Relaxed structures: GeSiO4

The amount of N in GeSiO4 was varied, by putting it in place of one O atom (next to 1 Ge and 2 Si) in cells of 24 and 12 atoms. In each cell the atoms and the lattice relaxed.

N substituting for O (next to 1 Ge and 2 Si) in GeSiO4 (Pmn21), 6.25% N, spin-polarized, relaxed in PBEsol (VASP):
24
Lattice="-2.7959 -0.0004 -4.309 2.7959 -0.0004 -4.309 0 -8.667 -0.0008" pbc="T T T"
O -0.015 -6.669 -7.378
O 0.002 -2.499 -7.251
Ge -1.398 -7.516 -6.451
Si 1.398 -3.294 -6.456
O -0.009 -8.417 -5.636
O 0.008 -4.102 -5.611
O -1.398 -2.027 -5.19
O 1.398 -2.013 -5.196
N 1.398 -6.167 -5.134
O -1.398 -6.149 -5.101
Si -2.787 -5.352 -4.301
Si -0.009 -5.352 -4.301
Ge 0.001 -1.147 -4.31
O -1.398 -4.554 -3.453
O -1.398 -0.275 -3.472
O 1.398 -0.273 -3.474
O 1.398 -4.541 -3.441
O 0.015 -6.668 -3.069
O -0.002 -2.499 -2.942
Ge -1.398 -7.53 -2.161
Si 1.398 -3.302 -2.155
O 0.009 -8.417 -1.327
O -0.008 -4.102 -1.302
Ge -0.001 -1.147 -0.001

N substituting for O (next to 1 Ge and 2 Si) in GeSiO4 (Pmn21), 12.5% N, spin-polarized, relaxed in PBEsol (VASP):
12
Lattice="-2.8097 0 0 0 -0.0033 -4.3171 0 -8.6791 -0.0067" pbc="T T T"
Si 0 -5.353 -4.304
O -1.405 -0.272 -3.493
O -1.405 -4.546 -3.437
O 0 -6.692 -3.1
O 0 -2.494 -2.94
Ge -1.405 -7.542 -2.158
Si -1.405 -3.292 -2.153
O 0 -8.458 -1.356
O 0 -4.101 -1.298
O -1.405 -2.031 -0.876
N -1.405 -6.167 -0.824
Ge 0 -1.147 -0.003
